Relaxed structures: HfIr2In

Films of HfIr2In with (100) faces were cut to different thicknesses. Each has the bulk's composition, and bare surfaces. Indices refer to the conventional cell of the ordered crystal (I4/mmm). On the tetragonal axes of the simpler crystal in which In and Hf aren't told apart, (100) is of the type {110}. The in-plane lattice was held at the bulk's, and all atoms relaxed.

HfIr2In (I4/mmm), relaxed in PBEsol:
{"group": "I4/mmm", "cell": {"a": 4.283, "c": 7.241}, "sites": [["Hf", "2a", 0, 0, 0], ["In", "2b", 0, 0, 0.5], ["Ir", "4d", 0, 0.5, 0.25]]}

The (100) surface of HfIr2In (I4/mmm), 4.3 Å film, relaxed in r2SCAN:
8
Lattice="7.2376 0 0 0 4.3159 0 0 0 15.1413" pbc="T T F"
In 0 2.158 6.075
Ir 1.738 0 6.642
Ir 5.499 0 6.642
Hf 3.619 2.158 6.607
Hf 0 0 8.534
Ir 1.881 2.158 8.499
Ir 5.357 2.158 8.499
In 3.619 0 9.066

The (100) surface of HfIr2In (I4/mmm), 4.3 Å film, relaxed in PBEsol:
8
Lattice="7.2411 0 0 0 4.2827 0 0 0 15.1413" pbc="T T F"
In 0 2.141 6.118
Hf 3.621 2.141 6.602
Ir 1.807 0 6.677
Ir 5.434 0 6.677
Hf 0 0 8.539
Ir 1.814 2.141 8.464
Ir 5.427 2.141 8.464
In 3.621 0 9.024

The (100) surface of HfIr2In (I4/mmm), 6.4 Å film, relaxed in r2SCAN:
12
Lattice="7.2376 0 0 0 4.3159 0 0 0 17.2827" pbc="T T F"
In 0 2.158 6.009
Hf 3.619 2.158 6.525
Ir 1.734 0 6.646
Ir 5.503 0 6.646
Hf 0 0 8.641
In 3.619 0 8.641
Ir 1.852 2.158 8.641
Ir 5.386 2.158 8.641
Ir 1.734 0 10.637
Ir 5.503 0 10.637
Hf 3.619 2.158 10.757
In 0 2.158 11.274

The (100) surface of HfIr2In (I4/mmm), 6.4 Å film, relaxed in PBEsol:
12
Lattice="7.2411 0 0 0 4.2827 0 0 0 17.2827" pbc="T T F"
In 0 2.141 6.053
Hf 3.621 2.141 6.53
Ir 1.742 0 6.664
Ir 5.499 0 6.664
Hf 0 0 8.641
In 3.621 0 8.641
Ir 1.851 2.141 8.641
Ir 5.391 2.141 8.641
Ir 1.742 0 10.618
Ir 5.499 0 10.618
Hf 3.621 2.141 10.752
In 0 2.141 11.229

The (100) surface of HfIr2In (I4/mmm), 8.6 Å film, relaxed in r2SCAN:
16
Lattice="7.2376 0 0 0 4.3159 0 0 0 19.424" pbc="T T F"
In 0 2.158 6.035
Hf 3.619 2.158 6.509
Ir 1.743 0 6.645
Ir 5.495 0 6.645
Hf 0 0 8.611
In 3.619 0 8.649
Ir 1.818 2.158 8.617
Ir 5.42 2.158 8.617
Ir 1.801 0 10.807
Ir 5.437 0 10.807
In 0 2.158 10.775
Hf 3.619 2.158 10.813
Ir 1.876 2.158 12.779
Ir 5.362 2.158 12.779
Hf 0 0 12.915
In 3.619 0 13.389

The (100) surface of HfIr2In (I4/mmm), 8.6 Å film, relaxed in PBEsol:
16
Lattice="7.2411 0 0 0 4.2827 0 0 0 19.424" pbc="T T F"
In 0 2.141 6.08
Hf 3.621 2.141 6.521
Ir 1.753 0 6.672
Ir 5.488 0 6.672
Hf 0 0 8.62
Ir 1.82 2.141 8.621
Ir 5.421 2.141 8.621
In 3.621 0 8.665
Ir 1.801 0 10.803
Ir 5.44 0 10.803
In 0 2.141 10.759
Hf 3.621 2.141 10.804
Ir 1.867 2.141 12.752
Ir 5.374 2.141 12.752
Hf 0 0 12.903
In 3.621 0 13.344
